Relaxed structures: YPd4Ga8

The amount of Sn in YPd4Ga8 was varied, by putting it in place of one Ga atom (14-fold site) in cells of 52 and 13 atoms. In each cell the atoms and the lattice relaxed.

YPd4Ga8 (I4/mmm), relaxed in PBEsol (our DFT code):
{"group": "I4/mmm", "cell": {"a": 8.716, "c": 5.474}, "sites": [["Ga", "8i", 0, 0.3488, 0], ["Ga", "8j", 0, 0.2166, 0.5], ["Pd", "8f", 0.25, 0.25, 0.25], ["Y", "2a", 0, 0, 0]]}

YPd4Ga8 (I4/mmm), relaxed in optB86b-vdW (VASP):
{"group": "I4/mmm", "cell": {"a": 8.777, "c": 5.524}, "sites": [["Ga", "8i", 0, 0.3487, 0], ["Ga", "8j", 0, 0.216, 0.5], ["Pd", "8f", 0.25, 0.25, 0.25], ["Y", "2a", 0, 0, 0]]}

YPd4Ga8 (I4/mmm), relaxed in HSE06 (our DFT code):
{"group": "I4/mmm", "cell": {"a": 8.77, "c": 5.522}, "sites": [["Ga", "8i", 0, 0.3487, 0], ["Ga", "8j", 0, 0.219, 0.5], ["Pd", "8f", 0.25, 0.25, 0.25], ["Y", "2a", 0, 0, 0]]}

Sn substituting for Ga (14-fold site) in YPd4Ga8 (I4/mmm), 3.12% Sn, relaxed in r2SCAN (our DFT code):
{"group": "Fmm2", "cell": {"a": 11.102, "b": 17.564, "c": 17.468}, "sites": [["Ga", "4a", 0, 0, 0.3309], ["Ga", "4a", 0, 0, 0.6754], ["Ga", "4a", 0, 0, 0.8247], ["Ga", "8b", 0.25, 0.25, 0.0747], ["Ga", "8b", 0.25, 0.25, 0.4241], ["Ga", "8c", 0, 0.142, 0.7502], ["Ga", "8c", 0, 0.151, 0.2512], ["Ga", "8c", 0, 0.1734, 0.4997], ["Ga", "8c", 0, 0.1738, 0.0004], ["Ga", "8c", 0, 0.2481, 0.6383], ["Ga", "8c", 0, 0.2493, 0.8634], ["Ga", "8d", 0.2474, 0, 0.6077], ["Ga", "8d", 0.2489, 0, 0.8897], ["Ga", "16e", 0.2485, 0.076, 0.7498], ["Ga", "16e", 0.2497, 0.1095, 0.9996], ["Pd", "16e", 0.1243, 0.124, 0.6248], ["Pd", "16e", 0.125, 0.1242, 0.3744], ["Pd", "16e", 0.1251, 0.125, 0.8749], ["Pd", "16e", 0.1269, 0.1285, 0.1254], ["Sn", "4a", 0, 0, 0.1758], ["Y", "4a", 0, 0, 0.5015], ["Y", "4a", 0, 0, 0.9971], ["Y", "8b", 0.25, 0.25, 0.25]]}

Sn substituting for Ga (14-fold site) in YPd4Ga8 (I4/mmm), 3.12% Sn, relaxed in PBEsol (our DFT code):
{"group": "Fmm2", "cell": {"a": 10.984, "b": 17.522, "c": 17.43}, "sites": [["Ga", "4a", 0, 0, 0.3313], ["Ga", "4a", 0, 0, 0.6753], ["Ga", "4a", 0, 0, 0.8249], ["Ga", "8b", 0.25, 0.25, 0.0749], ["Ga", "8b", 0.25, 0.25, 0.424], ["Ga", "8c", 0, 0.143, 0.7501], ["Ga", "8c", 0, 0.1512, 0.2511], ["Ga", "8c", 0, 0.1733, 0.4997], ["Ga", "8c", 0, 0.1737, 0.0003], ["Ga", "8c", 0, 0.2482, 0.6389], ["Ga", "8c", 0, 0.2492, 0.8627], ["Ga", "8d", 0.2473, 0, 0.6066], ["Ga", "8d", 0.2492, 0, 0.8909], ["Ga", "16e", 0.2487, 0.0761, 0.7498], ["Ga", "16e", 0.2497, 0.1089, 0.9996], ["Pd", "16e", 0.1244, 0.1241, 0.6248], ["Pd", "16e", 0.125, 0.1244, 0.3744], ["Pd", "16e", 0.1251, 0.1248, 0.8748], ["Pd", "16e", 0.1267, 0.1283, 0.1253], ["Sn", "4a", 0, 0, 0.1761], ["Y", "4a", 0, 0, 0.5015], ["Y", "4a", 0, 0, 0.9974], ["Y", "8b", 0.25, 0.25, 0.25]]}

Sn substituting for Ga (14-fold site) in YPd4Ga8 (I4/mmm), 3.12% Sn, relaxed in HSE06 (our DFT code):
{"group": "Fmm2", "cell": {"a": 11.095, "b": 17.61, "c": 17.54}, "sites": [["Ga", "4a", 0, 0, 0.3305], ["Ga", "4a", 0, 0, 0.6751], ["Ga", "4a", 0, 0, 0.8251], ["Ga", "8b", 0.25, 0.25, 0.075], ["Ga", "8b", 0.25, 0.25, 0.4239], ["Ga", "8c", 0, 0.1414, 0.7501], ["Ga", "8c", 0, 0.1494, 0.2512], ["Ga", "8c", 0, 0.1733, 0.4997], ["Ga", "8c", 0, 0.1737, 0.0004], ["Ga", "8c", 0, 0.2483, 0.6386], ["Ga", "8c", 0, 0.2493, 0.8631], ["Ga", "8d", 0.2468, 0, 0.6082], ["Ga", "8d", 0.2489, 0, 0.8895], ["Ga", "16e", 0.2486, 0.0762, 0.7498], ["Ga", "16e", 0.2496, 0.1098, 0.9997], ["Pd", "16e", 0.1243, 0.1242, 0.6247], ["Pd", "16e", 0.125, 0.1242, 0.3745], ["Pd", "16e", 0.1251, 0.125, 0.8749], ["Pd", "16e", 0.1268, 0.1283, 0.1254], ["Sn", "4a", 0, 0, 0.175], ["Y", "4a", 0, 0, 0.5012], ["Y", "4a", 0, 0, 0.9974], ["Y", "8b", 0.25, 0.25, 0.25]]}

Sn substituting for Ga (14-fold site) in YPd4Ga8 (I4/mmm), 12.5% Sn, relaxed in r2SCAN (our DFT code):
13
Lattice="0 0 5.5803 4.3585 4.4939 2.7902 -4.3585 4.4939 -2.7902" pbc="T T T"
Ga -0.011 3.074 0
Ga -2.367 4.494 0
Ga -0.011 5.914 0
Pd 2.172 2.308 1.406
Pd 2.172 6.68 1.406
Ga 0.012 1.744 2.79
Sn -1.292 4.494 2.79
Ga 1.382 4.494 2.79
Y 4.337 4.494 2.79
Ga 0.012 7.243 2.79
Pd 2.172 2.308 4.175
Pd 2.172 6.68 4.175
Ga 2.327 4.494 5.58

Sn substituting for Ga (14-fold site) in YPd4Ga8 (I4/mmm), 12.5% Sn, relaxed in PBEsol (our DFT code):
13
Lattice="0 0 5.5195 4.3637 4.4646 2.7597 -4.3637 4.4646 -2.7597" pbc="T T T"
Ga -0.012 3.063 0
Ga -2.401 4.465 0
Ga -0.012 5.866 0
Pd 2.172 2.289 1.39
Pd 2.172 6.64 1.39
Ga 0.009 1.751 2.76
Sn -1.289 4.465 2.76
Ga 1.393 4.465 2.76
Y 4.348 4.465 2.76
Ga 0.009 7.178 2.76
Pd 2.172 2.289 4.13
Pd 2.172 6.64 4.13
Ga 2.359 4.465 5.519

Sn substituting for Ga (14-fold site) in YPd4Ga8 (I4/mmm), 12.5% Sn, relaxed in optB86b-vdW (VASP):
13
Lattice="0 0 5.5699 4.3942 4.4999 2.785 -4.3942 4.4999 -2.785" pbc="T T T"
Ga -0.012 3.085 0
Ga -2.418 4.5 0
Ga -0.012 5.914 0
Pd 2.187 2.309 1.402
Pd 2.187 6.691 1.402
Ga 0.01 1.754 2.785
Sn -1.299 4.5 2.785
Ga 1.405 4.5 2.785
Y 4.376 4.5 2.785
Ga 0.01 7.246 2.785
Pd 2.187 2.309 4.168
Pd 2.187 6.691 4.168
Ga 2.375 4.5 5.57

Sn substituting for Ga (14-fold site) in YPd4Ga8 (I4/mmm), 12.5% Sn, relaxed in HSE06 (our DFT code):
13
Lattice="0 0 5.5775 4.3795 4.4963 2.7887 -4.3795 4.4963 -2.7887" pbc="T T T"
Ga -0.009 3.083 0
Ga -2.396 4.496 0
Ga -0.009 5.91 0
Pd 2.185 2.31 1.404
Pd 2.185 6.682 1.404
Ga 0.014 1.782 2.789
Sn -1.313 4.496 2.789
Ga 1.38 4.496 2.789
Y 4.358 4.496 2.789
Ga 0.014 7.21 2.789
Pd 2.185 2.31 4.173
Pd 2.185 6.682 4.173
Ga 2.359 4.496 5.577
